Relaxed structures: Fe5Co3

In Fe5Co3, one Fe atom in 20 (next to 8 Fe) was replaced by Mn or Cu. All runs used one cell of 32 atoms, in which the atoms and the lattice relaxed.

Fe5Co3 (R-3m), spin-polarized, relaxed in r2SCAN:
{"group": "R-3m", "cell": {"a": 4.007, "c": 19.664}, "sites": [["Co", "3b", 0, 0, 0.5], ["Co", "6c", 0, 0, 0.2495], ["Fe", "3a", 0, 0, 0], ["Fe", "6c", 0, 0, 0.1252], ["Fe", "6c", 0, 0, 0.3752]]}

Fe5Co3 (R-3m), spin-polarized, relaxed in PBEsol:
{"group": "R-3m", "cell": {"a": 3.965, "c": 19.423}, "sites": [["Co", "3b", 0, 0, 0.5], ["Co", "6c", 0, 0, 0.2496], ["Fe", "3a", 0, 0, 0], ["Fe", "6c", 0, 0, 0.1248], ["Fe", "6c", 0, 0, 0.3749]]}

Mn substituting for Fe (next to 8 Fe) in Fe5Co3 (R-3m), 1 in 20, spin-polarized, relaxed in r2SCAN:
{"group": "R-3m", "cell": {"a": 8.036, "c": 19.696}, "sites": [["Co", "3b", 0, 0, 0.5], ["Co", "6c", 0, 0, 0.2497], ["Co", "9d", 0, 0.5, 0.5], ["Co", "18h", 0.0014, 0.5007, 0.75], ["Fe", "6c", 0, 0, 0.1269], ["Fe", "6c", 0, 0, 0.3757], ["Fe", "9e", 0, 0.5, 0], ["Fe", "18h", 0.001, 0.5005, 0.1253], ["Fe", "18h", 0.0052, 0.5026, 0.3759], ["Mn", "3a", 0, 0, 0]]}

Mn substituting for Fe (next to 8 Fe) in Fe5Co3 (R-3m), 1 in 20, spin-polarized, relaxed in PBEsol:
{"group": "R-3m", "cell": {"a": 7.93, "c": 19.412}, "sites": [["Co", "3b", 0, 0, 0.5], ["Co", "6c", 0, 0, 0.2496], ["Co", "9d", 0, 0.5, 0.5], ["Co", "18h", 0.0002, 0.5001, 0.7503], ["Fe", "6c", 0, 0, 0.1248], ["Fe", "6c", 0, 0, 0.3749], ["Fe", "9e", 0, 0.5, 0], ["Fe", "18h", 0, 0.5, 0.6251], ["Fe", "18h", 0, 0.5, 0.8752], ["Mn", "3a", 0, 0, 0]]}

Cu substituting for Fe (next to 8 Fe) in Fe5Co3 (R-3m), 1 in 20, spin-polarized, relaxed in r2SCAN:
{"group": "R-3m", "cell": {"a": 8.028, "c": 19.662}, "sites": [["Co", "3b", 0, 0, 0.5], ["Co", "6c", 0, 0, 0.2495], ["Co", "9d", 0, 0.5, 0.5], ["Co", "18h", 0.0016, 0.5008, 0.75], ["Cu", "3a", 0, 0, 0], ["Fe", "6c", 0, 0, 0.1259], ["Fe", "6c", 0, 0, 0.3754], ["Fe", "9e", 0, 0.5, 0], ["Fe", "18h", 0.0005, 0.5002, 0.1251], ["Fe", "18h", 0.0017, 0.5008, 0.3753]]}

Cu substituting for Fe (next to 8 Fe) in Fe5Co3 (R-3m), 1 in 20, spin-polarized, relaxed in PBEsol:
{"group": "R-3m", "cell": {"a": 7.933, "c": 19.436}, "sites": [["Co", "3b", 0, 0, 0.5], ["Co", "6c", 0, 0, 0.2496], ["Co", "9d", 0, 0.5, 0.5], ["Co", "18h", 0.0011, 0.5005, 0.7501], ["Cu", "3a", 0, 0, 0], ["Fe", "6c", 0, 0, 0.1258], ["Fe", "6c", 0, 0, 0.3752], ["Fe", "9e", 0, 0.5, 0], ["Fe", "18h", 0.0008, 0.5004, 0.1249], ["Fe", "18h", 0.0023, 0.5012, 0.3751]]}
